Magnetic moments of SrCr2O5 (C2/m)

The starting structure is that of BaTi2O5 (C2/m), with Ti replaced by Cr, and Ba replaced by Sr.

Method
VASP relaxed the atoms and the lattice in PBE+U, with PBE PAW potentials (O, Cr_pv, Sr_sv), a 520 eV cutoff, Gaussian smearing of 0.05 eV, U = 3.7 eV on Cr d and 6×6×3 k-points along the computed cell's own vectors. r2SCAN was run once at that geometry, with no U, from the same starting spins. Its potential for Cr has the 3p shell in the core. The spins are collinear and spin–orbit coupling is left out, so no moment has an orbital part. An atom's moment is the part within a sphere round it, so the atoms' moments needn't add up to the cell's. In a test, such moments on V to Ni lay typically 0.2 to 0.4 μB from measured ordered moments. In a test, a search of spin orders like the one below ended with antiparallel spins for three in four known antiferromagnets, and with parallel ones for seven in eight ferromagnets.

Computing times, on virtual CPUs of a shared Intel Xeon server
Method | k-points | Work | Runs | Total CPU time
PBE+U (VASP) | 6×6×3 | 1 cell of 24 atoms, relaxed | 7 | 10 h
r2SCAN (VASP) | 6×6×3 | 1 cell of 24 atoms, fixed geometry | 1 | 2.7 h
A total includes any relaxation, mostly from another method's geometry, and further runs for band edges, spin states, other properties or references, whose cells and meshes can differ.

The PBE+U formation energy is against the pure elements, each relaxed by the same method but with no U on Cr. It includes the fitted corrections of Wang et al. (2021) that the Materials Project uses: −0.687 eV for each O and −1.999 eV for each Cr. In a test on known compounds, such values lay typically 0.05 eV per atom from measured enthalpies, and over 0.18 in one case of ten. It doesn't show whether the crystal is stable against other compounds.

Structure
The crystal is monoclinic, C2/m (No. 12), with a = 16.486 Å, b = 3.836 Å, c = 9.418 Å, β = 101.7°. These and the sites are of the conventional cell, and the computed one has 24 atoms.

Element | Site | Position | Spin moment in PBE+U (μB) | Spin moment in r2SCAN (μB)
O | 2a | 0, 0, 0 | −0.04 | −0.02
O | 4i | 0.0648, 0, 0.6895 | −0.04 | 0.00
O | 4i | 0.7901, 0, 0.1107 | −0.10 | −0.08
O | 4i | 0.2584, 0, 0.6025 | −0.06 | −0.06
O | 4i | 0.3241, 0, 0.3225 | −0.05 | −0.04
O | 4i | 0.5242, 0, 0.2048 | −0.08 | −0.08
O | 4i | 0.0964, 0, 0.4094 | −0.12 | −0.11
O | 4i | 0.1509, 0, 0.1753 | −0.03 | −0.01
Cr | 4i | 0.1708, 0, 0.7146 | 1.28 | 1.33
Cr | 4i | 0.2099, 0, 0.3763 | 2.91 | 2.74
Cr | 4i | 0.0423, 0, 0.2162 | 2.22 | 2.16
Sr | 2d | 0, 1/2, 1/2 | 0.00 | 0.01
Sr | 4i | 0.6182, 0, 0.0009 | 0.00 | 0.00

Results
Net spin moment of the 24-atom cell: PBE+U gives 12.00 μB, r2SCAN gives 11.99 μB
Formation energy: PBE+U gives −2.362 eV/atom
Volume: PBE+U gives 12.15 Å³ per atom

In PBE+U the state given has parallel spins, and a gap at the computed k-points. Its spins started with sizes of 4 μB on Cr. The crystal was first relaxed from a start with parallel spins, and two other patterns of signs were then tried at that geometry. The first state is the one given. The nearest other had antiparallel spins that cancel, and lay 23 meV per atom of Cr above it. An order that wasn't tried may lie lower. The relaxation kept the symmetry of the atoms and their starting spins. Any distortions of under 0.02 Å were then averaged out.